SrLi2Cu (Cmcm)

SrLi2Cu was modelled from SrMg2Pd (Cmcm) by replacing Mg by Li, then replacing Pd by Cu.

How was it computed?
The DFT code relaxed the cell in r2SCAN, with the DFT code's soft PAW datasets, plane waves to 500 eV, Gaussian smearing of 0.1 eV. A copy was also relaxed with the hybrid HSE06, PBEsol and the machine-learned potential PET-OMat-S.

Computing times, on virtual CPUs of a shared AMD EPYC server
Method | k-points | One run
r2SCAN | 10×10×5 | 98 s on 1 CPU
PBEsol | 10×10×5 | 50 s on 1 CPU
r2SCAN (second run) | 10×10×5 | 55 s on 1 CPU
HSE06 | 8×8×4 | 73 s on 6 CPUs
PET-OMat-S | n/a | under 1 s on 1 CPU
One run is the wall time to compute the 8-atom cell from scratch, at fixed geometry with those k-points, plus any analysis of its bands, orbitals and charges, which differs between methods.

HSE06 tends to make a metal's bands too wide and its moments too large, so a GGA is often nearer to measurement. The density of states is a broadened average over interpolated bands, and can be 20% or more from the value at the Fermi level itself.

Where are the atoms?
Orthorhombic, Cmcm (No. 63), with a = 4.284 Å, b = 11.126 Å, c = 8.196 Å
Li 8f (0, 0.6753, 0.062)
Sr 4c (0, 0.0499, 3/4)
Cu 4c (0, 0.2342, 1/4)

What does the calculation predict?
Formation energy (eV/atom): r2SCAN gives 0.016, HSE06 gives −0.009, PBEsol gives 0.019, PET-OMat-S gives −0.026
Volume per atom (Å³): r2SCAN gives 24.41, HSE06 gives 25.10, PBEsol gives 23.39, PET-OMat-S gives 23.94
Bulk modulus (GPa): r2SCAN gives 22, HSE06 gives 20, PBEsol gives 23, PET-OMat-S gives 22
Density of states at E_F (states/eV per atom): r2SCAN gives 0.43, HSE06 gives 0.46, PBEsol gives 0.46
Shear modulus (GPa): r2SCAN gives 12, HSE06 gives 11, PBEsol gives 13, PET-OMat-S gives 13
Debye temperature from elasticity (K): r2SCAN gives 240, HSE06 gives 229, PBEsol gives 243, PET-OMat-S gives 245

It has no band gap in r2SCAN. It has none in HSE06 either. With 13×13×6 k-points in place of 10×10×5, r2SCAN gives a density of states at E_F of 0.50 states/eV per atom.

What is known of its stability?
At 0 K, PBEsol finds no imaginary vibration at the zone centre.